Relaxed structures: VPt4

Films of VPt4 with (110) faces were cut to different thicknesses. Each has the bulk's composition, and bare surfaces. Indices refer to the conventional cell of the ordered crystal (I4/m). On the cubic axes of the simpler crystal in which V and Pt aren't told apart, (110) is of the type {210}. The in-plane lattice was held at the bulk's, and all atoms relaxed.

VPt4 (I4/m), relaxed in r2SCAN:
{"group": "I4/m", "cell": {"a": 6.186, "c": 3.859}, "sites": [["Pt", "8h", 0.1024, 0.7057, 0.5], ["V", "2a", 0, 0, 0]]}

VPt4 (I4/m), relaxed in PBEsol:
{"group": "I4/m", "cell": {"a": 6.146, "c": 3.846}, "sites": [["Pt", "8h", 0.1025, 0.7054, 0.5], ["V", "2a", 0, 0, 0]]}

The (110) surface of VPt4 (I4/m), 4.3 Å film, relaxed in r2SCAN:
5
Lattice="4.7807 0.0053 0 -1.5613 3.529 0 0 0 16.4517" pbc="T T F"
Pt 0.62 0.274 6.666
Pt 1.51 2.778 7.332
V -0.781 1.764 8.226
Pt 1.709 0.756 9.12
Pt 2.6 3.26 9.786

The (110) surface of VPt4 (I4/m), 4.3 Å film, relaxed in PBEsol:
5
Lattice="4.7522 0 0 -1.5559 3.5167 0 0 0 16.4517" pbc="T T F"
Pt 0.637 0.282 6.677
Pt 1.514 2.772 7.336
V -0.778 1.758 8.226
Pt 1.682 0.744 9.115
Pt 2.56 3.235 9.775

The (110) surface of VPt4 (I4/m), 8.7 Å film, relaxed in r2SCAN:
10
Lattice="4.7807 0.0053 0 -1.5613 3.529 0 0 0 20.7976" pbc="T T F"
Pt 0.759 0.336 6.659
Pt 1.67 2.849 7.383
V 3.981 1.761 8.164
Pt 1.646 0.728 9.103
Pt 2.466 3.201 9.995
Pt -0.027 2.098 10.803
Pt 2.354 1.042 11.695
V 0.02 0.009 12.634
Pt 0.768 2.45 13.414
Pt 3.241 1.434 14.139

The (110) surface of VPt4 (I4/m), 8.7 Å film, relaxed in PBEsol:
10
Lattice="4.7522 0 0 -1.5559 3.5167 0 0 0 20.7976" pbc="T T F"
Pt 0.754 0.334 6.68
Pt 1.649 2.832 7.403
V 3.962 1.753 8.179
Pt 1.63 0.721 9.112
Pt 2.445 3.184 9.992
Pt -0.027 2.091 10.805
Pt 2.344 1.037 11.686
V 0.013 0.006 12.619
Pt 0.77 2.443 13.394
Pt 3.22 1.425 14.118

The (110) surface of VPt4 (I4/m), 13.0 Å film, relaxed in r2SCAN:
15
Lattice="4.7807 0.0053 0 -1.5613 3.529 0 0 0 25.1434" pbc="T T F"
Pt 0.75 0.332 6.637
Pt 1.66 2.844 7.361
V 3.989 1.765 8.162
Pt 1.637 0.724 9.083
Pt 2.47 3.202 9.968
Pt -0.015 2.103 10.845
Pt 2.406 1.065 11.73
V 0 0 12.572
Pt 0.813 2.47 13.413
Pt 3.234 1.431 14.298
Pt 0.75 0.332 15.175
Pt 1.583 2.81 16.06
V -0.77 1.769 16.982
Pt 1.559 0.69 17.782
Pt 2.469 3.202 18.507

The (110) surface of VPt4 (I4/m), 13.0 Å film, relaxed in PBEsol:
15
Lattice="4.7522 0 0 -1.5559 3.5167 0 0 0 25.1434" pbc="T T F"
Pt 0.742 0.328 6.67
Pt 1.635 2.826 7.396
V 3.967 1.755 8.191
Pt 1.621 0.717 9.107
Pt 2.447 3.185 9.981
Pt -0.016 2.096 10.851
Pt 2.393 1.059 11.738
V 0 0 12.572
Pt 0.803 2.458 13.406
Pt 3.212 1.421 14.292
Pt 0.75 0.332 15.163
Pt 1.576 2.8 16.037
V -0.771 1.762 16.952
Pt 1.562 0.691 17.748
Pt 2.454 3.188 18.473
